Monoclinic Ga3Al2N3SbAs from first principles

Ga3Al2N3SbAs was modelled from In3Al2N3P2 (Cm; itself made from InN by substitution) by replacing In by Ga, then replacing P by As, then replacing 50% of the As by Sb in an ordered pattern.

Method
r2SCAN: meta-GGA DFT (VASP), gave the structure
PBEsol: plane-wave DFT (VASP), relaxed for itself
PET-OMat-S: machine-learned potential, relaxed for itself

Computing times, on virtual CPUs of a shared Intel Xeon server
Method | k-points | One run
r2SCAN (VASP) | 9×7×9 | 3.1 min on 8 CPUs
PBEsol (VASP) | 9×7×9 | 3.6 min on 4 CPUs
SCAN+rVV10 (VASP) | 9×7×9 | 5.9 min on 6 CPUs
HSE06 (VASP) | 5×4×5 | 43 min on 16 CPUs
PET-OMat-S | n/a | under 1 s on 1 CPU
One run is the wall time to compute the 10-atom cell from scratch, at fixed geometry with those k-points, plus any analysis of its bands, orbitals and charges, which differs between methods.

The density of states is a broadened average over interpolated bands, and can be 20% or more from the value at the Fermi level itself.

Structure
The crystal is monoclinic (Cm). Its primitive cell in fractional coordinates:
a, b, c = 3.476, 5.039, 9.458 Å; α, β, γ = 73.67°, 100.59°, 90°
N 0.4927 0.2777 0.9854
N 0.7017 0.0481 0.4034
N 0.9025 0.8482 0.805
Al 0.5984 0.274 0.1968
Al 0.4178 0.6364 0.8357
Sb 0.0932 0.6602 0.1864
As 0.3116 0.4438 0.6232
Ga 0.9754 0.079 0.9508
Ga 0.2072 0.8408 0.4145
Ga 0.7995 0.1418 0.599

Properties
Property | r2SCAN | PBEsol | PET-OMat-S
Formation energy (eV/atom) | −0.397 | −0.337 | −0.293
Volume per atom (Å³) | 15.60 | 15.45 | 16.05
Bulk modulus (GPa) | n/a | n/a | 98
Density of states within 0.4 eV of E_F (states/eV per atom) | 0.09 | 0.15 | n/a

It has no band gap in r2SCAN. With 12×9×12 k-points in place of 9×7×9, r2SCAN gives a density of states within 0.4 eV of E_F of 0.11 states/eV per atom.

Stability
At 0 K, PET-OMat-S finds it unstable, with imaginary vibration in a supercell of 80 atoms (down to 73i cm⁻¹).